Relaxed structures: Au3Sb2

The amount of P in Au3Sb2 was varied, by putting it in place of one Sb atom in cells of 20 and 10 atoms. In each cell the atoms and the lattice relaxed.

Au3Sb2 (Ibam), relaxed in PBEsol (our DFT code):
{"group": "Ibam", "cell": {"a": 6.637, "b": 11.349, "c": 5.835}, "sites": [["Au", "4a", 0, 0, 0.25], ["Au", "8j", 0.1934, 0.3802, 0.5], ["Sb", "8j", 0.2126, 0.3578, 0]]}

P substituting for Sb in Au3Sb2 (Ibam), 12.5% P, relaxed in PBEsol (our DFT code):
20
Lattice="3.3328 5.6499 -2.9092 -3.2471 5.6407 2.9916 6.4566 0.0918 5.7553" pbc="T T T"
Au 3.494 5.814 -1.441
Sb 1.561 3.894 -0.105
Sb 1.771 9.655 -0.001
Au 1.373 6.916 0.113
Au 3.381 5.523 1.48
P 1.551 7.025 2.644
Au 7.944 4.416 2.839
Au 4.381 1.491 2.909
Au 1.078 4.5 2.895
Au 5.194 7.208 2.889
Sb 1.741 1.876 3.018
Sb 5.222 4.117 2.971
Sb 7.917 7.353 2.994
Au 1.709 9.414 2.973
Sb 4.427 9.911 3.019
Au -0.783 6.882 3.181
Au 3.101 5.847 4.353
Sb 5.153 7.331 5.7
Au 5.243 4.38 5.79
Au 3.296 5.921 7.248

P substituting for Sb in Au3Sb2 (Ibam), 25% P, relaxed in PBEsol (our DFT code):
10
Lattice="-0.1077 -0.0275 -5.8805 6.4346 0.1874 0.1192 -3.4321 -5.623 -3.0278" pbc="T T T"
Au 2.716 -5.396 -7.209
Sb -1.671 -3.914 -6.236
Au 4.235 -1.054 -6.056
Sb 1.557 -1.602 -5.777
Au 0.832 -4.285 -5.416
Au -3.249 -5.289 -4.353
Au -0.936 -4.279 -3.085
Sb 4.326 -1.54 -3.042
P 1.447 -3.971 -2.854
Au 1.557 -1.562 -2.857

P substituting for Sb in Au3Sb2 (Ibam), 25% P, relaxed in r2SCAN (VASP):
10
Lattice="-0.0799 -0.0209 -5.9794 6.4745 0.2087 0.0898 -3.4563 -5.6673 -3.0555" pbc="T T T"
Au 2.73 -5.435 -7.327
Sb -1.676 -3.946 -6.349
Au 4.262 -1.073 -6.157
Sb 1.568 -1.565 -5.883
Au 0.831 -4.263 -5.51
Au -3.243 -5.327 -4.44
Au -0.916 -4.263 -3.097
Sb 4.366 -1.502 -3.067
P 1.497 -4.035 -2.943
Au 1.584 -1.608 -2.917
